Crystal record: Al2SiSe (R-3m)

This crystal was derived from Sc2SiSe (R-3m) by replacing Sc by Al.

How was it computed?
Structure relaxed by r2SCAN in our DFT code. Relaxed separately: the hybrid HSE06 (our DFT code) and PBEsol (our DFT code).

Computing times, on virtual CPUs of a shared AMD EPYC server
Method | k-points | One run
r2SCAN (our DFT code) | 11×11×11 | 36 s on 1 CPU
r2SCAN (GPAW) | 11×11×11 | not given
PBEsol (our DFT code) | 11×11×11 | 21 s on 1 CPU
TM (VASP) | 11×11×11 | not given
HSEsol+SOC (our DFT code) | 9×9×9 | 74 s on 12 CPUs
HSE06 (our DFT code) | 9×9×9 | 31 s on 4 CPUs
One run is the wall time to compute the 4-atom cell from scratch, at fixed geometry with those k-points, plus any analysis of its bands, orbitals and charges, which differs between methods.

A machine-learned potential finds that this structure, once disturbed, distorts and gains at least 26 meV per atom. HSE06 tends to make a metal's bands too wide and its moments too large, so a GGA is often nearer to measurement. The density of states is a broadened average over interpolated bands, and can be 20% or more from the value at the Fermi level itself.

Where are the atoms?
data_Al2SiSe
_symmetry_space_group_name_H-M 'R-3m'
_symmetry_Int_Tables_number 166
_cell_length_a 3.667
_cell_length_b 3.667
_cell_length_c 19.008
_cell_angle_alpha 90
_cell_angle_beta 90
_cell_angle_gamma 120
loop_
_atom_site_label
_atom_site_fract_x
_atom_site_fract_y
_atom_site_fract_z
Si1 0 0 0
Al1 0 0 0.2573
Se1 0 0 0.5

What does the calculation predict?
Property | Method and value
Formation energy (eV/atom) | r2SCAN gives −0.128, HSE06 gives −0.135, PBEsol gives −0.168
Volume per atom (Å³) | r2SCAN gives 18.44, HSE06 gives 18.30, PBEsol gives 18.18
Bulk modulus (GPa) | HSE06 gives 84, PBEsol gives 83
Density of states at E_F (states/eV per atom) | r2SCAN gives 0.28, HSE06 gives 0.25, PBEsol gives 0.32
Shear modulus (GPa) | HSE06 gives 37

It has no band gap in r2SCAN, and the states at the Fermi level are mainly Si p, Al p and Al s. It has none in HSEsol+SOC or HSE06 either. RPA@r2SCAN in the program VASP has no result, as it didn't converge within the allowed steps.

What is known of its stability?
At 0 K, PBEsol finds no imaginary vibration at the zone centre, though the machine-learned potential MACE-MPA-0 finds it unstable, with imaginary vibration in a supercell of 32 atoms (down to 35i cm⁻¹).